Relaxed structures: SnSe2

In SnSe2, a fraction x of the Sn atoms was replaced by Hf. Every composition used one cell of 18 atoms with 6 of these sites, and the atoms and the lattice relaxed.

SnSe2 (Fdd2), relaxed in PBEsol (our DFT code):
{"group": "Fdd2", "cell": {"a": 13.279, "b": 24.834, "c": 7.363}, "sites": [["Se", "16b", 0.0332, 0.0796, 0.2307], ["Se", "16b", 0.0446, 0.1315, 0.6725], ["Se", "16b", 0.0846, 0.2387, 0.0961], ["Sn", "8a", 0, 0, 0.0184], ["Sn", "16b", 0.1123, 0.142, 0.9943]]}

SnSe2 (Fdd2), relaxed in SG4 (VASP):
{"group": "Fdd2", "cell": {"a": 13.23, "b": 24.812, "c": 7.54}, "sites": [["Se", "16b", 0.0328, 0.0788, 0.2233], ["Se", "16b", 0.0483, 0.1302, 0.6816], ["Se", "16b", 0.0843, 0.2381, 0.0949], ["Sn", "8a", 0, 0, 0.0123], ["Sn", "16b", 0.1141, 0.1415, 0.9969]]}

HfSn5Se12 (C2), relaxed in SG4 (VASP) (doubtful: it relaxed to a cell whose proportions differ from the given one's by over 8%):
{"group": "C2", "cell": {"a": 12.749, "b": 8.244, "c": 13.56, "beta": 114.74}, "sites": [["Hf", "2a", 0, 0.9355, 0], ["Se", "4c", 0.0387, 0.195, 0.1236], ["Se", "4c", 0.05, 0.7446, 0.1902], ["Se", "4c", 0.0981, 0.4396, 0.6454], ["Se", "4c", 0.1533, 0.0572, 0.4696], ["Se", "4c", 0.1795, 0.9703, 0.7461], ["Se", "4c", 0.2077, 0.8591, 0.016], ["Sn", "2b", 0, 0.2226, 0.5], ["Sn", "4c", 0.0245, 0.0221, 0.2687], ["Sn", "4c", 0.2409, 0.2637, 0.7954]]}

HfSn5Se12 (C2), relaxed in r2SCAN (our DFT code):
{"group": "C2", "cell": {"a": 13.316, "b": 7.657, "c": 13.938, "beta": 116.15}, "sites": [["Hf", "2a", 0, 0.9775, 0], ["Se", "4c", 0.0161, 0.2252, 0.1342], ["Se", "4c", 0.0421, 0.7195, 0.173], ["Se", "4c", 0.1183, 0.4426, 0.6378], ["Se", "4c", 0.137, 0.0371, 0.455], ["Se", "4c", 0.1903, 0.9375, 0.7596], ["Se", "4c", 0.2117, 0.9199, 0.0407], ["Sn", "2b", 0, 0.2151, 0.5], ["Sn", "4c", 0.0057, 0.9967, 0.2586], ["Sn", "4c", 0.2493, 0.7558, 0.2065]]}

HfSn5Se12 (C2), relaxed in PBE0 (our DFT code) (doubtful: it relaxed to a cell whose proportions differ from the given one's by over 8%):
{"group": "C2", "cell": {"a": 13.118, "b": 8.165, "c": 13.893, "beta": 115.41}, "sites": [["Hf", "2a", 0, 0.9572, 0], ["Se", "4c", 0.0221, 0.2028, 0.1289], ["Se", "4c", 0.043, 0.7373, 0.1835], ["Se", "4c", 0.1142, 0.4329, 0.6388], ["Se", "4c", 0.1387, 0.0531, 0.4552], ["Se", "4c", 0.1905, 0.9608, 0.7555], ["Se", "4c", 0.2108, 0.8881, 0.0357], ["Sn", "2b", 0, 0.2197, 0.5], ["Sn", "4c", 0.008, 0.0083, 0.2608], ["Sn", "4c", 0.2499, 0.2587, 0.7909]]}

HfSn5Se12 (C2), relaxed in HSE06 (our DFT code) (doubtful: it relaxed to a cell whose proportions differ from the given one's by over 8%):
{"group": "C2", "cell": {"a": 13.134, "b": 8.166, "c": 13.9, "beta": 115.42}, "sites": [["Hf", "2a", 0, 0.9567, 0], ["Se", "4c", 0.022, 0.2027, 0.1286], ["Se", "4c", 0.0429, 0.7374, 0.1834], ["Se", "4c", 0.1143, 0.4331, 0.6388], ["Se", "4c", 0.1386, 0.0533, 0.4551], ["Se", "4c", 0.1904, 0.9607, 0.7554], ["Se", "4c", 0.2106, 0.8879, 0.0356], ["Sn", "2b", 0, 0.2198, 0.5], ["Sn", "4c", 0.0079, 0.0085, 0.2607], ["Sn", "4c", 0.25, 0.2586, 0.7909]]}

Hf5SnSe12 (F222), relaxed in SG4 (VASP):
{"group": "F222", "cell": {"a": 7.53, "b": 10.667, "c": 22.302}, "sites": [["Hf", "4a", 0, 0, 0], ["Hf", "8g", 0, 0, 0.1662], ["Hf", "8h", 0.25, 0.25, 0.0822], ["Se", "8f", 0, 0.2493, 0], ["Se", "8i", 0.25, 0.0042, 0.75], ["Se", "16k", 0.0045, 0.2492, 0.8354], ["Se", "16k", 0.2481, 0.0022, 0.417], ["Sn", "4c", 0.25, 0.25, 0.25]]}

Hf5SnSe12 (F222), relaxed in r2SCAN (our DFT code):
{"group": "F222", "cell": {"a": 7.613, "b": 10.979, "c": 22.651}, "sites": [["Hf", "4a", 0, 0, 0], ["Hf", "8g", 0, 0, 0.167], ["Hf", "8h", 0.25, 0.25, 0.0816], ["Se", "8f", 0, 0.244, 0], ["Se", "8i", 0.25, 0.003, 0.25], ["Se", "16k", 0.0002, 0.2444, 0.1651], ["Se", "16k", 0.2478, 0.0072, 0.0832], ["Sn", "4c", 0.25, 0.25, 0.25]]}

Hf5SnSe12 (F222), relaxed in PBE0 (our DFT code):
{"group": "F222", "cell": {"a": 7.622, "b": 11.0, "c": 22.619}, "sites": [["Hf", "4a", 0, 0, 0], ["Hf", "8g", 0, 0, 0.167], ["Hf", "8h", 0.25, 0.25, 0.0817], ["Se", "8f", 0, 0.2434, 0], ["Se", "8i", 0.25, 0.0051, 0.25], ["Se", "16k", 0.0008, 0.244, 0.1655], ["Se", "16k", 0.2482, 0.0076, 0.0832], ["Sn", "4c", 0.25, 0.25, 0.25]]}

Hf5SnSe12 (F222), relaxed in HSE06 (our DFT code):
{"group": "F222", "cell": {"a": 7.624, "b": 11.009, "c": 22.619}, "sites": [["Hf", "4a", 0, 0, 0], ["Hf", "8g", 0, 0, 0.167], ["Hf", "8h", 0.25, 0.25, 0.0817], ["Se", "8f", 0, 0.2432, 0], ["Se", "8i", 0.25, 0.005, 0.25], ["Se", "16k", 0.0008, 0.2438, 0.1654], ["Se", "16k", 0.248, 0.0077, 0.0832], ["Sn", "4c", 0.25, 0.25, 0.25]]}

HfSe2 (Fddd), relaxed in PBEsol (our DFT code):
{"group": "Fddd", "origin": 2, "cell": {"a": 7.5, "b": 10.754, "c": 22.265}, "sites": [["Hf", "8a", 0.125, 0.125, 0.125], ["Hf", "16g", 0.125, 0.125, 0.2921], ["Se", "16f", 0.125, 0.3721, 0.125], ["Se", "32h", 0.1222, 0.3709, 0.9583]]}

HfSe2 (Fddd), relaxed in SG4 (VASP):
{"group": "Fddd", "origin": 2, "cell": {"a": 7.503, "b": 10.687, "c": 22.178}, "sites": [["Hf", "8a", 0.125, 0.125, 0.125], ["Hf", "16g", 0.125, 0.125, 0.2919], ["Se", "16f", 0.125, 0.3733, 0.125], ["Se", "32h", 0.1219, 0.3721, 0.9582]]}

HfSe2 (Fddd), relaxed in r2SCAN (our DFT code):
{"group": "Fddd", "origin": 2, "cell": {"a": 7.576, "b": 11.004, "c": 22.567}, "sites": [["Hf", "8a", 0.125, 0.125, 0.125], ["Hf", "16g", 0.125, 0.125, 0.2926], ["Se", "16f", 0.125, 0.3679, 0.125], ["Se", "32h", 0.1242, 0.3669, 0.2916]]}

HfSe2 (Fddd), relaxed in PBE0 (our DFT code):
{"group": "Fddd", "origin": 2, "cell": {"a": 7.588, "b": 11.035, "c": 22.542}, "sites": [["Hf", "8a", 0.125, 0.125, 0.125], ["Hf", "16g", 0.125, 0.125, 0.2926], ["Se", "16f", 0.125, 0.3671, 0.125], ["Se", "32h", 0.1245, 0.3664, 0.2916]]}

HfSe2 (Fddd), relaxed in HSE06 (our DFT code):
{"group": "Fddd", "origin": 2, "cell": {"a": 7.589, "b": 11.042, "c": 22.541}, "sites": [["Hf", "8a", 0.125, 0.125, 0.125], ["Hf", "16g", 0.125, 0.125, 0.2926], ["Se", "16f", 0.125, 0.367, 0.125], ["Se", "32h", 0.1244, 0.3662, 0.2916]]}
